Crystal record: Mn3Fe4 (Fmm2)

The starting structure is that of Fe (Im-3m), with 3/7 of the Fe replaced by Mn in one ordered arrangement.

Method
We optimised the atoms and lattice with plane-wave PBEsol in our DFT code, keeping the symmetry. We then ran MVS (VASP) on the result. For comparison we relaxed it with the machine-learned potential SevenNet-0.

Computing times, on virtual CPUs of a shared AMD EPYC server
Method | k-points | One run
PBEsol (our DFT code) | 16×16×16 | 3.3 min on 8 CPUs
MVS (VASP) | 16×16×16 | not given
SevenNet-0 | n/a | under 1 s on 1 CPU
One run is the wall time to compute the 7-atom cell from scratch, at fixed geometry with those k-points, plus any analysis of its bands, orbitals and charges, which differs between methods.

The formation energy's elemental references include antiferromagnetic fcc Mn. MVS is the meta-GGA “made very simple”, a forerunner of SCAN. The density of states is a broadened average over interpolated bands, and can be 20% or more from the value at the Fermi level itself. Bulk Mn3Fe4 was computed with parallel spins. At its relaxed geometry under PBEsol, the lower of two antiparallel starts ends within 15 meV per magnetic atom, so the true order is left open.

Structure
{"space_group": "Fmm2 (No. 42)", "abc_angstrom": [2.76, 3.915, 27.731], "angles": [90, 90, 90], "sites": [["Mn", "4a", 0, 0, 0.0011], ["Mn", "4a", 0, 0, 0.5704], ["Mn", "4a", 0, 0, 0.8572], ["Fe", "4a", 0, 0, 0.1422], ["Fe", "4a", 0, 0, 0.7143], ["Fe", "4a", 0, 0, 0.2861], ["Fe", "4a", 0, 0, 0.4288]]}

Properties
Property | Method and value
Formation energy (eV/atom) | PBEsol gives 0.059, SevenNet-0 gives −0.059
Density of states within 0.4 eV of E_F (states/eV per atom) | PBEsol gives 1.34, MVS gives 1.08

Stability
At 0 K, PBEsol finds it unstable, with imaginary vibration at the zone centre (down to 113i cm⁻¹). In PBEsol it is unstable against its elements.